Cu3Ag3In2 (R-3m)

Cu3Ag3In2 was modelled from Ag3In (Pm-3m) by making a 1 + 1 superlattice of Ag and Cu (111) planes.

How was it computed?
We optimised the atoms and lattice with plane-wave r2SCAN in VASP, keeping the symmetry. For comparison we relaxed it with PBEsol (VASP), the machine-learned potential MACE-MPA-0 and SG4 (VASP).

Computing times, on virtual CPUs of a shared Intel Xeon server
Method | k-points | One run
r2SCAN (VASP) | 9×9×9 | not given
r2SCAN (GPAW) | 9×9×9 | 4.2 min on 8 CPUs
PBEsol (VASP) | 9×9×9 | not given
SG4 (VASP) | 9×9×9 | not given
HSE06 (VASP) | 8×8×8 | not given
MACE-MPA-0 | n/a | under 1 s on 1 CPU
One run is the wall time to compute the 8-atom cell from scratch, at fixed geometry with those k-points, plus any analysis of its bands, orbitals and charges, which differs between methods. HSE06 (VASP) takes its exact exchange from every second k-point along each axis.

SG4 is a GGA for solids, built on the semiclassical atom's expansion to fourth order. The density of states is a broadened average over interpolated bands, and can be 20% or more from the value at the Fermi level itself. The k-mesh alone can make changes of about 3% in the density of states, so its trend here is hardly resolved.

Where are the atoms?
data_Cu3Ag3In2
_symmetry_space_group_name_H-M 'R-3m'
_symmetry_Int_Tables_number 166
_cell_length_a 5.729
_cell_length_b 5.729
_cell_length_c 13.72
_cell_angle_alpha 90
_cell_angle_beta 90
_cell_angle_gamma 120
loop_
_atom_site_label
_atom_site_fract_x
_atom_site_fract_y
_atom_site_fract_z
Cu1 0 0.5 0
Ag1 0 0.5 0.5
In1 0 0 0
In2 0 0 0.5

What is known of its stability?
At 0 K, MACE-MPA-0 finds it unstable, with imaginary vibration at the zone centre (down to 28i cm⁻¹). In r2SCAN it is unstable against its elements.

What does the calculation predict?
Method | Formation energy (eV/atom) | Volume per atom (Å³) | Bulk modulus (GPa) | Density of states within 0.4 eV of E_F (states/eV per atom)
r2SCAN | 0.062 | 16.25 | n/a | 0.29
PBEsol | 0.043 | 15.83 | 116 | 0.30
MACE-MPA-0 | 0.056 | 16.80 | 88 | n/a
SG4 | 0.032 | 15.84 | n/a | 0.30

It has no band gap in r2SCAN. It has none in HSE06 either.